Relaxed structures: LiCo3Fe3Ge4

Biaxial strain was applied to LiCo3Fe3Ge4 in the (11-20) plane. Positive strain is tensile. The atoms and the rest of the lattice relaxed, so that the only stress is the imposed one.

LiCo3Fe3Ge4 (R3m), -0.5% biaxial strain in the (11-20) plane, spin-polarized, relaxed in PBE (VASP):
{"group": "Cm", "cell": {"a": 8.637, "b": 5.03, "c": 6.964, "beta": 114.42}, "sites": [["Co", "2a", 0.0995, 0.5, 0.3137], ["Co", "4b", 0.3557, 0.2429, 0.3115], ["Fe", "2a", 0.4007, 0, 0.6894], ["Fe", "4b", 0.1452, 0.2563, 0.6902], ["Ge", "2a", 0.1243, 0, 0.3743], ["Ge", "2a", 0.172, 0.5, 0.0168], ["Ge", "2a", 0.3348, 0, 0.004], ["Ge", "2a", 0.37, 0.5, 0.6079], ["Li", "2a", 0.4968, 0.5, 0.9907]]}

LiCo3Fe3Ge4 (R3m), +0.5% biaxial strain in the (11-20) plane, spin-polarized, relaxed in PBE (VASP):
{"group": "Cm", "cell": {"a": 8.724, "b": 4.995, "c": 7.034, "beta": 114.42}, "sites": [["Co", "2a", 0.401, 0, 0.6899], ["Co", "4b", 0.1431, 0.257, 0.6877], ["Fe", "2a", 0.0993, 0.5, 0.3089], ["Fe", "4b", 0.3556, 0.2444, 0.3096], ["Ge", "2a", 0.132, 0, 0.3938], ["Ge", "2a", 0.1654, 0.5, 0.9957], ["Ge", "2a", 0.3273, 0, 0.9826], ["Ge", "2a", 0.3745, 0.5, 0.6248], ["Li", "2a", 0.0033, 0, 0.0099]]}

LiCo3Fe3Ge4 (R3m), +1% biaxial strain in the (11-20) plane, spin-polarized, relaxed in PBE (VASP):
{"group": "Cm", "cell": {"a": 8.768, "b": 4.978, "c": 7.069, "beta": 114.42}, "sites": [["Co", "2a", 0.4012, 0, 0.6917], ["Co", "4b", 0.1425, 0.257, 0.6873], ["Fe", "2a", 0.0994, 0.5, 0.3081], ["Fe", "4b", 0.3559, 0.2447, 0.3094], ["Ge", "2a", 0.1329, 0, 0.3946], ["Ge", "2a", 0.1654, 0.5, 0.9955], ["Ge", "2a", 0.3269, 0, 0.9824], ["Ge", "2a", 0.374, 0.5, 0.6243], ["Li", "2a", 0.0034, 0, 0.0101]]}

LiCo3Fe3Ge4 (R3m), +1% biaxial strain in the (11-20) plane, other dimensions held, spin-polarized, relaxed in PBE (VASP):
{"group": "Cm", "cell": {"a": 8.768, "b": 5.012, "c": 7.069, "beta": 114.42}, "sites": [["Co", "2a", 0.4011, 0, 0.6903], ["Co", "4b", 0.143, 0.2572, 0.6877], ["Fe", "2a", 0.0992, 0.5, 0.3087], ["Fe", "4b", 0.3556, 0.2444, 0.3094], ["Ge", "2a", 0.1325, 0, 0.3949], ["Ge", "2a", 0.1653, 0.5, 0.9953], ["Ge", "2a", 0.327, 0, 0.982], ["Ge", "2a", 0.3743, 0.5, 0.6243], ["Li", "2a", 0.0034, 0, 0.0102]]}
